Relaxed structures: HfSn2SSe5

In a sheet of HfSn2SSe5, a fraction x of the Se atoms was replaced by Te. Every composition used one cell of 9 atoms with 5 of these sites, and the atoms and the in-plane lattice relaxed.

A sheet of HfSn2SSe5, relaxed in PBEsol (VASP):
9
Lattice="9.956 0.0028 0 -0.7099 3.6893 0 0 0 16.3492" pbc="T T F"
Se 4.277 0.823 6.482
S 0.643 2.037 6.741
Se 7.143 3.287 6.675
Hf 2.786 2.449 7.931
Sn 0.042 0.008 8.287
Sn 6.404 1.232 8.262
Se 2.281 0.439 9.665
Se 4.848 2.846 9.717
Se 8.56 1.647 9.865

A sheet of HfSn2STe2Se3, relaxed in PBEsol (VASP):
9
Lattice="10.4323 0.1285 0 -0.6973 3.6237 0 0 0 16.495" pbc="T T F"
Te 4.439 0.854 6.365
Se 7.577 3.337 6.667
S 0.869 2.046 6.836
Sn 0.052 0.01 8.198
Sn 6.703 1.29 8.215
Hf 2.918 2.44 8.299
Se 5.128 2.866 9.739
Se 2.333 0.449 9.851
Te 8.923 1.717 10.129

A sheet of HfSn2STe3Se2, relaxed in PBEsol (VASP):
9
Lattice="10.4918 0.1156 0 -0.7063 3.6706 0 0 0 16.5433" pbc="T T F"
Te 4.596 0.884 6.2
Se 7.655 3.376 6.83
S 0.73 2.044 6.928
Hf 2.979 2.476 7.892
Sn 6.763 1.301 8.334
Sn 0.052 0.01 8.43
Se 4.981 2.862 9.66
Te 2.505 0.482 9.935
Te 8.883 1.709 10.31

A sheet of HfSn2STe4Se, relaxed in PBEsol (VASP):
9
Lattice="10.6282 0.1186 0 -0.7149 3.7155 0 0 0 16.5916" pbc="T T F"
Te 4.605 0.886 6.279
Te 7.747 3.417 6.628
S 0.81 2.082 6.971
Hf 3.023 2.508 7.969
Sn 0.083 0.016 8.447
Sn 6.803 1.309 8.438
Se 5.033 2.895 9.748
Te 2.51 0.483 9.993
Te 9.037 1.739 10.264

A sheet of HfSn2STe5, relaxed in PBEsol (VASP):
9
Lattice="10.7894 0.1177 0 -0.7268 3.777 0 0 0 16.64" pbc="T T F"
Te 4.728 0.91 6.342
Te 7.884 3.475 6.673
S 0.796 2.112 6.958
Hf 3.003 2.536 7.874
Sn 0.078 0.015 8.474
Sn 6.972 1.342 8.464
Te 2.553 0.491 9.913
Te 5.034 2.927 9.965
Te 9.204 1.771 10.291
